Relaxed structures: ZrTaC2

One point defect at a time was put into ZrTaC2: C vacancy (site 3 of 6); Ta-on-Zr antisite (site 1 of 3). The perfect cell has 24 atoms. Its lattice was held, and the atoms relaxed.

ZrTaC2 (Pmm2), relaxed in PBEsol (GPAW):
{"group": "Pmm2", "cell": {"a": 3.215, "b": 4.534, "c": 9.659}, "sites": [["C", "1b", 0, 0.5, 0.3263], ["C", "1b", 0, 0.5, 0.6736], ["C", "1b", 0, 0.5, 0.9985], ["C", "1c", 0.5, 0, 0.165], ["C", "1c", 0.5, 0, 0.5078], ["C", "1c", 0.5, 0, 0.8284], ["Ta", "1a", 0, 0, 0.6679], ["Ta", "1d", 0.5, 0.5, 0.1643], ["Ta", "1d", 0.5, 0.5, 0.8346], ["Zr", "1a", 0, 0, 0.334], ["Zr", "1a", 0, 0, 0.9973], ["Zr", "1d", 0.5, 0.5, 0.5022]]}

A neutral C vacancy (site 3 of 6) in ZrTaC2 (Pmm2), 24-atom cell, relaxed in PBEsol (GPAW):
23
Lattice="-3.2152 4.534 0 -3.2152 -4.534 0 3.2152 0 9.6586" pbc="T T T"
C -3.215 -2.267 0.007
C -3.215 2.267 0.003
Ta -1.537 -2.267 1.5
Ta -1.678 2.267 1.5
C -4.823 0 1.595
C -1.608 0 1.595
Zr 0 -0.074 3.231
Zr -3.215 0.074 3.231
C -3.215 2.267 3.161
Zr -1.564 -2.267 4.927
C -1.608 0 4.9
C 1.608 0 4.9
Zr -1.652 2.267 4.927
Ta -3.215 -0.052 6.435
Ta 0 0.052 6.435
C 0 -2.267 6.498
C 0 2.267 6.499
C -1.608 0 7.998
C 1.608 0 7.998
Ta -1.603 -2.267 8.063
Ta -1.613 2.267 8.063
Zr 0 -4.499 9.643
Zr 0 -0.035 9.643

A neutral Ta-on-Zr antisite (site 1 of 3) in ZrTaC2 (Pmm2), 24-atom cell, relaxed in PBEsol (GPAW):
24
Lattice="-3.2152 4.534 0 -3.2152 -4.534 0 3.2152 0 9.6586" pbc="T T T"
Ta -1.608 -2.267 1.575
C -4.856 0 1.559
C -1.574 0 1.559
Ta -1.608 2.267 1.575
C -3.215 -2.27 3.144
C -3.215 2.27 3.144
Zr -3.215 0 3.203
Zr 0 0 3.221
Zr -1.608 -2.267 4.854
C -1.608 0 4.907
C 1.608 0 4.907
Zr -1.608 2.267 4.854
C 0 -2.271 6.514
Ta -3.215 0 6.459
Ta 0 0 6.475
C 0 2.271 6.514
C -1.637 0 8.032
C 1.637 0 8.032
Ta -1.608 -2.267 8.071
Ta -1.608 2.267 8.071
C 0 -2.296 9.647
Ta -3.215 0 9.629
Zr 0 0 9.628
C 0 2.296 9.647
